CrNbMo2C2 (P3m1)

This crystal was derived from TaNbMo2C2 (P3m1; itself made from Nb2C by substitution) by replacing Ta by Cr.

VASP relaxed the cell in PBEsol, with PBE PAW potentials (C, Cr_pv, Nb_sv, Mo_sv), a 520 eV cutoff, Gaussian smearing of 0.1 eV. A copy was also relaxed with the machine-learned potential PET-OMat-S.

Computing times, on virtual CPUs of a shared server
Method | k-points | One run
PBEsol (VASP) | 13×13×4 | 90 s on 1 CPU
PET-OMat-S | n/a | under 1 s on 1 CPU
One run is the wall time to compute the 6-atom cell from scratch, at fixed geometry with those k-points, plus any analysis of its bands, orbitals and charges, which differs between methods.

The properties listed below are for a state with no moment on Cr. The formation energy's elemental references include diamond-cubic C. The plasma energy is the unscreened one, from the bands' slopes on the Fermi surface, which was sampled on a fine grid of its own, and not on the k-mesh. It is not the plasmon's energy, which is shifted by transitions between bands. Among metals that have been measured, Drude fits to optical data mostly come within 10% of such values for simple and noble metals. They are up to about 40% lower for transition metals and their compounds, and lower still for strongly correlated ones. The mean over directions is a root mean square. The product ρλ of resistivity and mean free path follows from the Fermi surface alone, which was sampled on a fine grid of its own, and not on the k-mesh. It assumes one mean free path λ for all electrons, and gives neither ρ nor λ by itself. The smaller it is, the less resistivity a thin film's or wire's surfaces add. As a guide to real films it is rough: among metals that have been measured, fits to resistivity against thickness match it for some, and are larger for most, at times tenfold. The mean over directions is a harmonic one.

data_CrNbMo2C2
_symmetry_space_group_name_H-M 'P3m1'
_symmetry_Int_Tables_number 156
_cell_length_a 3.012
_cell_length_b 3.012
_cell_length_c 9.158
_cell_angle_alpha 90
_cell_angle_beta 90
_cell_angle_gamma 120
loop_
_atom_site_label
_atom_site_fract_x
_atom_site_fract_y
_atom_site_fract_z
C1 0.3333 0.6667 0.9837
C2 0.3333 0.6667 0.5114
Nb1 0 0 0.3749
Mo1 0.6667 0.3333 0.1134
Mo2 0.6667 0.3333 0.638
Cr1 0 0 0.8788

At 0 K, PET-OMat-S finds no imaginary vibration in a supercell of 24 atoms.

Property | PBEsol | PET-OMat-S
Formation energy (eV/atom) | −0.214 | −0.191
Volume per atom (Å³) | 11.99 | 12.34
Drude plasma energy (mean over directions), in eV | 4.55 | n/a
Resistivity times mean free path, ρλ (mean over directions), in 10⁻¹⁶ Ω m² | 10.7 | n/a

It has no band gap in PBEsol, and the states at the Fermi level are mainly Cr d and Mo d.